Cs2HfCl5I (I4mm)

Cs2HfCl5I was derived from Tl2HfBr5I (I4mm) by replacing Tl by Cs, then replacing Br by Cl.

The geometry is from r2SCAN (VASP, 450 eV cutoff) under symmetry constraints. Single-point runs followed with G0W0@HSE06 (VASP). Values from PBEsol (VASP) follow a separate relaxation.

Computing times, on virtual CPUs of a shared Intel Xeon server
Method | k-points | One run
r2SCAN (VASP) | 4×4×4 | not given
PBEsol (VASP) | 4×4×4 | not given
mTASK (VASP) | 4×4×4 | not given
TPSS (Quantum ESPRESSO) | 4×4×4 | 7.9 min on 4 CPUs
DSH (VASP) | 3×3×3 | not given
HSE06 (VASP) | 2×2×2 | not given
G0W0@HSE06 (VASP) | 2×2×2 | not given
evGW0@r2SCAN (VASP) | 2×2×2 | not given
One run is the wall time to compute the 9-atom cell from scratch, at fixed geometry with those k-points, plus any analysis of its bands, orbitals and charges, which differs between methods. One run of DSH (VASP) leaves out the run for its permittivity. Semilocal runs correct the energies, forces and stresses of HSE06 (VASP) for a coarse k-mesh, and a single run's time leaves them out.

The G0W0@HSE06 gap is rough, as its basis and k-mesh aren't fully converged. Spin-orbit coupling is left out of the properties listed below, though the crystal holds I. The formation energy's elemental references include the I2 molecule.

The crystal is tetragonal (I4mm). Its primitive cell in fractional coordinates:
a, b, c = 7.582, 7.582, 7.582 Å; α, β, γ = 118.85°, 118.85°, 92°
Cl 0.9573 0.9573 0
Cl 0.4176 0.4176 0.4483
Cl 0.4176 0.9693 0
Cl 0.9693 0.9693 0.5517
Cl 0.9693 0.4176 0
I 0.462 0.462 0
Hf 0.188 0.188 0
Cs 0.4407 0.9407 0.5
Cs 0.9407 0.4407 0.5

Hf has 5 Cl at 2.43 to 2.45 and 1 I at 2.89 Å.

Band gap (eV): r2SCAN gives 3.47, G0W0@HSE06 gives 5.95, PBEsol gives 2.99
Formation energy (eV/atom): r2SCAN gives −2.207, PBEsol gives −1.976
Volume per atom (Å³): r2SCAN gives 34.81, PBEsol gives 33.42
Bulk modulus (GPa): r2SCAN gives 11, PBEsol gives 11
Harmonic-mean hole mass (m_e): r2SCAN gives 1.04, PBEsol gives 0.90
Mean electronic permittivity: PBEsol gives 3.18

In r2SCAN the gap is nearly direct; the valence edge is mainly I p and Cl p; the conduction edge is mainly Hf d. The self-consistent evGW0@r2SCAN in the program VASP gives a band gap of 6.17 eV.

At 0 K, PBEsol finds no imaginary vibration at the zone centre.